Relaxed structures: Au5In8Sb2

One point defect at a time was put into Au5In8Sb2: In vacancy (site 3 of 8); In vacancy (site 4 of 8). The perfect cell has 45 atoms. Its lattice was held, and the atoms relaxed.

Au5In8Sb2 (Cm), relaxed in r2SCAN:
{"group": "Cm", "cell": {"a": 8.076, "b": 4.662, "c": 19.565, "beta": 97.9}, "sites": [["Au", "2a", 0.1024, 0.5, 0.8044], ["Au", "2a", 0.2048, 0, 0.6077], ["Au", "2a", 0.296, 0.5, 0.3951], ["Au", "2a", 0.3965, 0, 0.1948], ["Au", "2a", 0.4999, 0.5, 0.9993], ["In", "2a", 0.0473, 0, 0.1451], ["In", "2a", 0.0543, 0.5, 0.6584], ["In", "2a", 0.1493, 0, 0.4525], ["In", "2a", 0.1508, 0.5, 0.9509], ["In", "2a", 0.2456, 0.5, 0.2425], ["In", "2a", 0.2531, 0, 0.755], ["In", "2a", 0.3489, 0, 0.0474], ["In", "2a", 0.4515, 0.5, 0.8528], ["Sb", "2a", 0.3528, 0.5, 0.5506], ["Sb", "2a", 0.4468, 0, 0.3436]]}

Au5In8Sb2 (Cm), relaxed in PBEsol:
{"group": "Cm", "cell": {"a": 8.035, "b": 4.638, "c": 19.389, "beta": 97.93}, "sites": [["Au", "2a", 0.102, 0.5, 0.8038], ["Au", "2a", 0.2035, 0, 0.6058], ["Au", "2a", 0.2968, 0.5, 0.3962], ["Au", "2a", 0.3975, 0, 0.1956], ["Au", "2a", 0.4999, 0.5, 0.9993], ["In", "2a", 0.0481, 0, 0.1459], ["In", "2a", 0.0533, 0.5, 0.6574], ["In", "2a", 0.1492, 0, 0.4519], ["In", "2a", 0.1508, 0.5, 0.951], ["In", "2a", 0.2465, 0.5, 0.2434], ["In", "2a", 0.2526, 0, 0.7539], ["In", "2a", 0.3491, 0, 0.0477], ["In", "2a", 0.4511, 0.5, 0.8522], ["Sb", "2a", 0.3523, 0.5, 0.5509], ["Sb", "2a", 0.4474, 0, 0.3448]]}

A neutral In vacancy (site 3 of 8) in Au5In8Sb2 (Cm), 45-atom cell, relaxed in r2SCAN (doubtful: the result may have an error that comes from the set-up or the analysis):
44
Lattice="-6.9936 -4.0378 0.0005 6.9933 -4.0373 -0.0002 2.3302 1.3454 19.3788" pbc="T T T"
In 0.001 -5.388 0.939
In -2.327 -1.344 0.901
In 2.327 -1.343 0.939
In -2.328 -4.038 2.842
In 2.332 -4.034 2.842
In 0.002 0.001 2.829
Au 0.004 -5.389 3.799
Au -2.323 -1.341 3.771
Au 2.328 -1.34 3.798
In -4.656 -2.688 4.741
In 0.002 -2.69 4.737
In 4.664 -2.691 4.737
In -0.006 -5.38 6.635
In -2.342 -1.352 6.626
In 2.331 -1.352 6.635
Au -4.658 -2.689 7.619
Au -0.007 -2.702 7.615
Au 4.65 -2.692 7.615
Sb -0.001 0 8.676
Sb -2.329 -4.042 8.764
Sb 2.328 -4.034 8.763
In -0.007 -2.761 10.674
In -4.613 -2.663 10.67
In 4.599 -2.663 10.674
Au -0.007 -0.004 11.577
Au -2.339 -4.041 11.853
Au 2.324 -4.042 11.853
Sb -0.002 -5.494 12.772
Sb -2.243 -1.295 12.776
Sb 2.235 -1.292 12.772
In -2.327 -4.031 14.721
In 2.339 -4.037 14.721
Au 0.005 -5.32 15.589
Au -2.366 -1.366 15.592
Au 2.388 -1.373 15.589
In -4.805 -2.774 16.481
In 4.809 -2.768 16.492
In 0.007 -2.526 16.492
In -0.001 -5.347 18.408
In -2.364 -1.365 18.408
In 2.362 -1.365 18.408
Au -0.002 -2.686 19.369
Au 4.667 -2.696 19.368
Au 2.323 1.341 19.353

A neutral In vacancy (site 3 of 8) in Au5In8Sb2 (Cm), 45-atom cell, relaxed in PBEsol (doubtful: the result may have an error that comes from the set-up or the analysis):
44
Lattice="-6.9581 -4.0173 0.0007 6.9577 -4.0165 -0.0004 2.3179 1.3382 19.2035" pbc="T T T"
In -0.001 -5.361 0.931
In -2.317 -1.338 0.892
In 2.315 -1.337 0.93
In -2.317 -4.018 2.824
In 2.319 -4.014 2.824
In 0.001 0.001 2.814
Au -2.314 -1.336 3.744
Au 0.002 -5.361 3.774
Au 2.316 -1.335 3.774
In -4.634 -2.675 4.718
In 0 -2.677 4.715
In 4.639 -2.679 4.715
In -0.005 -5.355 6.596
In -2.328 -1.344 6.584
In 2.317 -1.343 6.595
Au -4.633 -2.675 7.59
Au -0.007 -2.689 7.585
Au 4.626 -2.678 7.585
Sb -0.001 -0.001 8.602
Sb -2.319 -4.023 8.676
Sb 2.314 -4.013 8.675
In -4.597 -2.654 10.579
In -0.005 -2.735 10.582
In 4.587 -2.653 10.581
Au -0.005 -0.003 11.486
Au -2.325 -4.02 11.706
Au 2.314 -4.02 11.705
Sb -0.001 -5.463 12.64
Sb -2.235 -1.29 12.642
Sb 2.227 -1.286 12.639
In -2.315 -4.011 14.562
In 2.326 -4.016 14.561
Au 0.005 -5.294 15.434
Au -2.355 -1.36 15.437
Au 2.375 -1.365 15.434
In -4.776 -2.758 16.317
In 4.779 -2.752 16.323
In 0.005 -2.519 16.323
In -0.002 -5.322 18.239
In -2.351 -1.357 18.24
In 2.348 -1.357 18.239
Au -0.002 -2.673 19.188
Au 4.641 -2.682 19.188
Au 2.311 1.334 19.177

A neutral In vacancy (site 4 of 8) in Au5In8Sb2 (Cm), 45-atom cell, relaxed in r2SCAN (doubtful: the result may have an error that comes from the set-up or the analysis):
44
Lattice="-6.9936 -4.0378 0.0005 6.9933 -4.0373 -0.0002 2.3302 1.3454 19.3788" pbc="T T T"
Au -2.335 -4.035 -0.002
Au 2.332 -4.042 -0.002
Au 0.003 0.002 0.026
In 0.001 -5.38 0.961
In -2.329 -1.344 0.964
In 2.334 -1.347 0.96
In -2.341 -4.033 2.862
In 2.331 -4.048 2.862
In 0.006 0.004 2.881
Au -0.014 -5.373 3.823
Au 2.333 -1.362 3.823
Au -2.318 -1.338 3.829
In -4.66 -2.691 4.768
In 0.005 -2.693 4.801
In 4.663 -2.687 4.8
In -0.024 -5.371 6.684
In 2.33 -1.372 6.684
In -2.31 -1.334 6.685
Au -4.662 -2.691 7.615
Au 0.001 -2.691 7.699
Au 4.664 -2.691 7.699
Sb 2.339 -4.116 8.798
Sb -2.396 -3.991 8.798
Sb 0.078 0.045 8.802
In -0.007 -2.696 10.609
In 4.655 -2.695 10.609
Au -2.229 -4.107 11.718
Au 2.322 -3.914 11.718
Au -0.113 -0.065 11.708
Sb 0.124 -5.461 12.616
Sb -2.458 -1.419 12.61
Sb 2.326 -1.199 12.616
In -2.291 -4.064 14.62
In 2.328 -3.99 14.62
In -0.041 -0.024 14.614
Au 0.024 -5.398 15.532
Au -2.353 -1.358 15.514
Au 2.331 -1.317 15.532
In -0.003 -2.69 16.54
In 4.662 -2.694 16.539
In -4.658 -2.689 16.56
In 0.003 -5.386 18.418
In -2.34 -1.351 18.407
In 2.33 -1.342 18.418

A neutral In vacancy (site 4 of 8) in Au5In8Sb2 (Cm), 45-atom cell, relaxed in PBEsol (doubtful: the result may have an error that comes from the set-up or the analysis):
44
Lattice="-6.9581 -4.0173 0.0007 6.9577 -4.0165 -0.0004 2.3179 1.3382 19.2035" pbc="T T T"
Au 0.003 0.002 0.021
In 0 -5.354 0.95
In 2.321 -1.34 0.949
In -2.317 -1.338 0.953
In -2.329 -4.013 2.844
In 2.318 -4.027 2.843
In 0.005 0.003 2.862
Au -0.015 -5.347 3.796
Au 2.32 -1.356 3.795
Au -2.307 -1.332 3.802
In -4.638 -2.678 4.737
In 0.004 -2.681 4.772
In 4.638 -2.673 4.771
In -0.025 -5.343 6.639
In 2.318 -1.366 6.639
In -2.295 -1.325 6.64
Au -4.637 -2.677 7.573
Au 0.002 -2.678 7.659
Au 4.64 -2.676 7.658
Sb 2.327 -4.101 8.715
Sb -2.389 -3.968 8.715
Sb 0.081 0.047 8.719
In -0.005 -2.682 10.532
In 4.633 -2.68 10.531
Au -2.231 -4.074 11.597
Au 2.314 -3.911 11.596
Au -0.098 -0.057 11.592
Sb 0.122 -5.43 12.484
Sb -2.444 -1.411 12.481
Sb 2.316 -1.196 12.484
In -2.281 -4.043 14.477
In 2.316 -3.97 14.477
In -0.041 -0.024 14.474
Au 0.022 -5.37 15.376
Au -2.341 -1.352 15.361
Au 2.318 -1.313 15.375
In -4.636 -2.677 16.393
In -0.004 -2.678 16.376
In 4.636 -2.681 16.376
In 0.002 -5.359 18.246
In -2.327 -1.344 18.237
In 2.318 -1.336 18.246
Au -0.005 -2.676 19.201
Au 4.637 -2.683 19.2
